Relaxed structures: InGa7AsSb7

One point defect at a time was put into InGa7AsSb7: Ga vacancy (site 2 of 7); Sb vacancy (site 1 of 7). The perfect cell has 48 atoms. Its lattice was held, and the atoms relaxed.

InGa7AsSb7 (R3m), relaxed in PBEsol (our DFT code):
{"group": "R3m", "cell": {"a": 4.319, "c": 84.767}, "sites": [["As", "3a", 0, 0, 0.5321], ["Ga", "3a", 0, 0, 0.1282], ["Ga", "3a", 0, 0, 0.2486], ["Ga", "3a", 0, 0, 0.3735], ["Ga", "3a", 0, 0, 0.5031], ["Ga", "3a", 0, 0, 0.6236], ["Ga", "3a", 0, 0, 0.8736], ["Ga", "3a", 0, 0, 0.9985], ["In", "3a", 0, 0, 0.7514], ["Sb", "3a", 0, 0, 0.0298], ["Sb", "3a", 0, 0, 0.1594], ["Sb", "3a", 0, 0, 0.2798], ["Sb", "3a", 0, 0, 0.4046], ["Sb", "3a", 0, 0, 0.6548], ["Sb", "3a", 0, 0, 0.7844], ["Sb", "3a", 0, 0, 0.9049]]}

InGa7AsSb7 (started in R3m), relaxed in GAM (VASP):
{"group": "Cm", "cell": {"a": 7.741, "b": 4.469, "c": 29.299, "beta": 95.05}, "sites": [["As", "2a", 0.0319, 0.5, 0.5956], ["Ga", "2a", 0.003, 0.5, 0.5089], ["Ga", "2a", 0.1237, 0.5, 0.8709], ["Ga", "2a", 0.128, 0, 0.384], ["Ga", "2a", 0.2487, 0, 0.746], ["Ga", "2a", 0.3736, 0, 0.1209], ["Ga", "2a", 0.3737, 0.5, 0.6212], ["Ga", "2a", 0.4987, 0.5, 0.9959], ["In", "2a", 0.251, 0.5, 0.2533], ["Sb", "2a", 0.0299, 0, 0.0896], ["Sb", "2a", 0.1549, 0.5, 0.9646], ["Sb", "2a", 0.1592, 0, 0.4775], ["Sb", "2a", 0.28, 0, 0.8397], ["Sb", "2a", 0.2842, 0.5, 0.3526], ["Sb", "2a", 0.4046, 0, 0.2142], ["Sb", "2a", 0.4051, 0.5, 0.7151]]}

InGa7AsSb7 (R3m), relaxed in r2SCAN (our DFT code):
{"group": "R3m", "cell": {"a": 4.336, "c": 85.071}, "sites": [["As", "3a", 0, 0, 0.532], ["Ga", "3a", 0, 0, 0.1282], ["Ga", "3a", 0, 0, 0.2486], ["Ga", "3a", 0, 0, 0.3734], ["Ga", "3a", 0, 0, 0.5031], ["Ga", "3a", 0, 0, 0.6235], ["Ga", "3a", 0, 0, 0.8736], ["Ga", "3a", 0, 0, 0.9985], ["In", "3a", 0, 0, 0.7513], ["Sb", "3a", 0, 0, 0.0297], ["Sb", "3a", 0, 0, 0.1593], ["Sb", "3a", 0, 0, 0.2798], ["Sb", "3a", 0, 0, 0.4045], ["Sb", "3a", 0, 0, 0.6547], ["Sb", "3a", 0, 0, 0.7844], ["Sb", "3a", 0, 0, 0.9049]]}

A neutral Ga vacancy (site 2 of 7) in InGa7AsSb7 (R3m), 48-atom cell, relaxed in PBEsol (our DFT code):
47
Lattice="6.4786 -3.7404 0 0 -7.4809 0 0 2.4936 -28.2556" pbc="T T T"
Ga 4.319 -4.889 -27.985
Ga 2.244 -1.291 -27.988
Ga 6.394 -1.291 -27.988
Sb 2.158 -6.231 -27.186
Sb 0.002 -2.49 -27.186
Sb 4.319 -2.489 -26.795
Ga 2.156 -6.232 -24.518
Ga 0.004 -2.492 -24.518
Sb 4.319 -7.787 -23.883
Sb 2.433 -3.583 -23.879
Sb 6.205 -3.583 -23.879
Ga 4.319 -7.499 -21.23
Ga 2.17 -3.738 -21.23
Ga 6.469 -3.738 -21.23
Sb 0.002 -4.99 -20.302
Sb 4.319 -4.992 -20.304
Sb 2.158 -1.25 -20.302
Ga 0.009 -4.984 -17.629
Ga 4.319 -5.002 -17.628
Ga 2.15 -1.244 -17.629
As 2.159 -6.236 -16.908
As 0 -2.496 -16.908
As 4.319 -2.496 -16.931
Ga 4.319 -2.495 -14.46
Ga 2.16 -6.236 -14.442
Ga 0 -2.495 -14.442
Sb 4.319 -7.484 -13.539
Sb 2.163 -3.741 -13.539
Sb 6.475 -3.741 -13.539
Ga 4.319 -7.481 -10.884
Ga 2.163 -3.742 -10.884
Ga 6.475 -3.742 -10.884
Sb 0.001 -4.987 -9.977
Sb 4.319 -4.989 -9.965
Sb 2.159 -1.247 -9.977
In 0 -4.986 -7.158
In 2.159 -1.246 -7.158
In 4.319 -4.987 -7.14
Sb 2.153 -6.236 -5.972
Sb 0.006 -2.496 -5.972
Sb 4.319 -2.486 -5.973
Ga 2.153 -6.236 -3.311
Ga 0.006 -2.495 -3.311
Ga 4.319 -2.483 -3.312
Sb 4.319 -7.461 -2.409
Sb 2.175 -3.746 -2.412
Sb 6.464 -3.746 -2.412

A neutral Ga vacancy (site 2 of 7) in InGa7AsSb7 (R3m), 48-atom cell, relaxed in GAM (VASP):
47
Lattice="6.704 -3.8705 0 0 -7.7411 0 0 2.5804 -29.1854" pbc="T T T"
Ga 4.469 -5.1 -28.98
Ga 2.29 -1.323 -28.977
Ga 6.649 -1.323 -28.977
Sb 2.235 -6.452 -28.125
Sb 0 -2.581 -28.125
Sb 4.469 -2.583 -27.902
Ga 2.234 -6.449 -25.369
Ga 0.001 -2.578 -25.369
Sb 4.469 -7.944 -24.602
Sb 2.415 -3.764 -24.603
Sb 6.523 -3.764 -24.603
Ga 4.469 -7.75 -21.874
Ga 2.239 -3.87 -21.877
Ga 6.699 -3.87 -21.877
Sb 6.699 -9.037 -20.929
Sb 4.469 -5.156 -20.93
Sb 2.239 -1.296 -20.929
Ga 0.006 -5.158 -18.178
Ga 4.469 -5.17 -18.178
Ga 2.228 -1.288 -18.178
As 2.235 -6.452 -17.408
As 0 -2.581 -17.408
As 4.469 -2.582 -17.416
Ga 2.235 -6.451 -14.872
Ga -0.001 -2.58 -14.872
Ga 4.469 -2.582 -14.877
Sb 4.469 -7.742 -13.95
Sb 2.235 -3.87 -13.95
Sb 0 0 -13.95
Ga 4.469 -7.741 -11.216
Ga 2.236 -3.87 -11.216
Ga 6.703 -3.87 -11.216
Sb 0 -5.16 -10.292
Sb 4.469 -5.16 -10.289
Sb 2.235 -1.289 -10.292
In 0 -5.16 -7.383
In 4.469 -5.16 -7.377
In 2.235 -1.29 -7.383
Sb 2.232 -6.451 -6.221
Sb 0.002 -2.58 -6.221
Sb 4.469 -2.577 -6.22
Ga 2.232 -6.451 -3.473
Ga 0.002 -2.58 -3.473
Ga 4.469 -2.578 -3.472
Sb 4.469 -7.73 -2.561
Sb 2.243 -3.874 -2.559
Sb 6.696 -3.874 -2.559

A neutral Ga vacancy (site 2 of 7) in InGa7AsSb7 (R3m), 48-atom cell, relaxed in r2SCAN (our DFT code):
47
Lattice="6.5033 -3.7547 0 0 -7.5094 0 0 2.5031 -28.3571" pbc="T T T"
Ga 4.336 -4.929 -28.115
Ga 2.233 -1.284 -28.12
Ga 6.438 -1.284 -28.12
Sb 2.166 -6.254 -27.301
Sb 0.002 -2.499 -27.301
Sb 4.336 -2.497 -27.016
Ga 2.164 -6.257 -24.624
Ga 0.004 -2.502 -24.624
Sb 4.336 -7.753 -23.928
Sb 2.387 -3.63 -23.923
Sb 6.284 -3.63 -23.923
Ga 4.336 -7.526 -21.272
Ga 2.175 -3.755 -21.272
Ga 6.496 -3.755 -21.272
Sb 0 -5.012 -20.348
Sb 4.336 -5.011 -20.35
Sb 2.168 -1.257 -20.348
Ga 0.007 -5.005 -17.673
Ga 4.336 -5.019 -17.673
Ga 2.16 -1.25 -17.673
As 4.336 -2.506 -16.965
As 2.167 -6.261 -16.949
As 0 -2.506 -16.949
Ga 2.168 -6.26 -14.483
Ga 0 -2.505 -14.483
Ga 4.336 -2.506 -14.495
Sb 4.336 -7.513 -13.581
Sb 2.17 -3.755 -13.581
Sb 6.501 -3.756 -13.581
Ga 4.336 -7.51 -10.921
Ga 2.17 -3.755 -10.922
Ga 6.501 -3.755 -10.922
Sb 0.001 -5.006 -10.015
Sb 4.336 -5.007 -10.009
Sb 2.167 -1.252 -10.015
In 0 -5.004 -7.185
In 4.336 -5.005 -7.175
In 2.168 -1.25 -7.185
Sb 2.164 -6.258 -6.008
Sb 0.003 -2.503 -6.008
Sb 4.336 -2.497 -6.008
Ga 2.164 -6.257 -3.343
Ga 0.003 -2.502 -3.343
Ga 4.336 -2.495 -3.342
Sb 4.336 -7.493 -2.445
Sb 2.178 -3.757 -2.449
Sb 6.493 -3.757 -2.449

A neutral Ga vacancy (site 2 of 7) in InGa7AsSb7 (R3m), 48-atom cell, relaxed in HSE06 (our DFT code):
47
Lattice="6.501 -3.7534 0 0 -7.5067 0 0 2.5022 -28.3663" pbc="T T T"
Ga 4.334 -4.94 -28.119
Ga 2.234 -1.301 -28.114
Ga 6.434 -1.301 -28.114
Sb 2.168 -6.265 -27.311
Sb 6.5 -6.265 -27.311
Sb 4.334 -2.517 -26.976
Ga 2.168 -6.257 -24.649
Ga 6.5 -6.257 -24.649
Sb 4.334 -7.785 -23.958
Sb 2.406 -3.614 -23.965
Sb 6.262 -3.614 -23.965
Ga 4.334 -7.518 -21.302
Ga 2.185 -3.736 -21.303
Ga 6.483 -3.736 -21.303
Sb 0.004 -4.995 -20.381
Sb 4.334 -5.002 -20.379
Sb 2.163 -1.242 -20.381
Ga 0.011 -4.994 -17.709
Ga 4.334 -5.01 -17.709
Ga 2.156 -1.24 -17.709
As 2.167 -6.25 -16.955
As 0 -2.497 -16.955
As 4.334 -2.496 -16.976
Ga 2.167 -6.251 -14.48
Ga 0 -2.497 -14.48
Ga 4.334 -2.497 -14.497
Sb 4.334 -7.504 -13.572
Sb 2.17 -3.746 -13.571
Sb 6.498 -3.746 -13.571
Ga 4.334 -7.505 -10.912
Ga 2.17 -3.752 -10.912
Ga 6.498 -3.752 -10.912
Sb 0.001 -5 -9.998
Sb 4.334 -5.001 -9.99
Sb 2.166 -1.246 -9.998
In 0 -5.01 -7.176
In 4.334 -5.011 -7.164
In 2.167 -1.257 -7.176
Sb 2.162 -6.248 -6
Sb 0.005 -2.494 -6
Sb 4.334 -2.488 -6.002
Ga 2.162 -6.271 -3.335
Ga 0.005 -2.518 -3.335
Ga 4.334 -2.51 -3.336
Sb 4.334 -7.499 -2.438
Sb 2.182 -3.771 -2.436
Sb 6.486 -3.771 -2.436

A neutral Sb vacancy (site 1 of 7) in InGa7AsSb7 (R3m), 48-atom cell, relaxed in PBEsol (our DFT code):
47
Lattice="6.4786 -3.7404 0 0 -7.4809 0 0 2.4936 -28.2556" pbc="T T T"
Ga 4.319 -4.715 -27.782
Ga 2.387 -1.373 -27.779
Ga 6.251 -1.373 -27.779
Sb 2.161 -6.228 -27.189
Sb 6.477 -6.228 -27.189
Ga 4.319 -2.487 -26.294
Ga 2.159 -6.239 -24.553
Ga 0 -2.498 -24.553
Sb 4.319 -7.774 -23.966
Sb 2.406 -3.601 -23.964
Sb 6.232 -3.601 -23.964
Ga 4.319 -7.545 -21.292
Ga 2.206 -3.724 -21.289
Ga 6.432 -3.724 -21.289
Sb 0.026 -4.981 -20.338
Sb 4.319 -5.028 -20.338
Sb 2.133 -1.24 -20.338
Ga 0.014 -4.987 -17.644
Ga 4.319 -5.01 -17.644
Ga 2.146 -1.246 -17.644
As 2.159 -6.241 -16.899
As 0.001 -2.5 -16.899
As 4.319 -2.499 -16.935
Ga 2.159 -6.239 -14.421
Ga 0.001 -2.498 -14.421
Ga 4.319 -2.497 -14.448
Sb 4.319 -7.487 -13.501
Sb 2.165 -3.742 -13.5
Sb 6.474 -3.742 -13.5
Ga 4.319 -7.477 -10.828
Ga 2.168 -3.742 -10.828
Ga 6.471 -3.742 -10.828
Sb 0.002 -4.986 -9.907
Sb 4.319 -4.989 -9.877
Sb 2.158 -1.245 -9.907
In 0.001 -4.98 -7.071
In 2.159 -1.24 -7.071
In 4.319 -4.981 -7.022
Sb 2.143 -6.236 -5.853
Sb 0.016 -2.495 -5.853
Sb 4.319 -2.467 -5.854
Ga 2.152 -6.228 -3.174
Ga 0.007 -2.488 -3.174
Ga 4.319 -2.475 -3.174
Sb 4.319 -7.433 -2.231
Sb 2.192 -3.749 -2.229
Sb 6.446 -3.749 -2.229
